Computed properties of BiSbSe2S (R3m)

This crystal was built from BiSbTe3 (R3m; itself made from Sb2Te3 by substitution) by replacing Te by S, then replacing 66.7% of the S by Se in an ordered pattern.

Our DFT code relaxed the cell in PBE+D3(BJ), with our DFT code's soft PAW datasets, plane waves to 420 eV, Gaussian smearing of 0.02 eV. That geometry also served for the hybrid HSE06+D3(BJ)-ATM (our DFT code). A copy was also relaxed with the machine-learned potential PET-OMat-S+D3(BJ).

Computing times, on virtual CPUs of a shared Intel Xeon (Granite Rapids) server
Method | k-points | One run
PBE+D3(BJ) (our DFT code) | 8×8×8 | 75 s on 1 CPU
r2SCAN+D3(BJ) (VASP) | 8×8×8 | not given
HSE06+D3(BJ)-ATM (our DFT code) | 5×5×5 | 2.6 min on 2 CPUs
PET-OMat-S+D3(BJ) | n/a | under 1 s on 1 CPU
One run is the wall time to compute the 5-atom cell from scratch, at fixed geometry with those k-points, plus any analysis of its bands, orbitals and charges, which differs between methods.

Spin-orbit coupling is left out of the properties listed below, though the crystal holds Bi. The formation energy's elemental references include the S8 molecule.

The crystal is trigonal (R3m). Its primitive cell in extended XYZ format, in Å:
5
Lattice="2.0191 1.1657 9.3177 -2.0191 1.1657 9.3177 0 -2.3314 9.3177" pbc="T T T"
Sb 0 0 16.675
S 0 0 6.003
Se 0 0 22.143
Se 0 0 27.84
Bi 0 0 11.199

At 0 K, PBE+D3(BJ) finds no imaginary vibration at the zone centre. Its PBE+D3(BJ) energy of mixing from BiSbS3 and BiSbSe3 in the R3m structure is +15 meV/atom.

Band gap (eV): PBE+D3(BJ) gives 0.38, HSE06+D3(BJ)-ATM gives 0.69
Formation energy (eV/atom): PBE+D3(BJ) gives −0.343, PET-OMat-S+D3(BJ) gives −0.342
Volume per atom (Å³): PBE+D3(BJ) gives 26.32, PET-OMat-S+D3(BJ) gives 26.48
Bulk modulus (GPa): PBE+D3(BJ) gives 38, PET-OMat-S+D3(BJ) gives 33
Harmonic-mean electron mass (m_e): PBE+D3(BJ) gives 0.258

In PBE+D3(BJ) the gap is direct.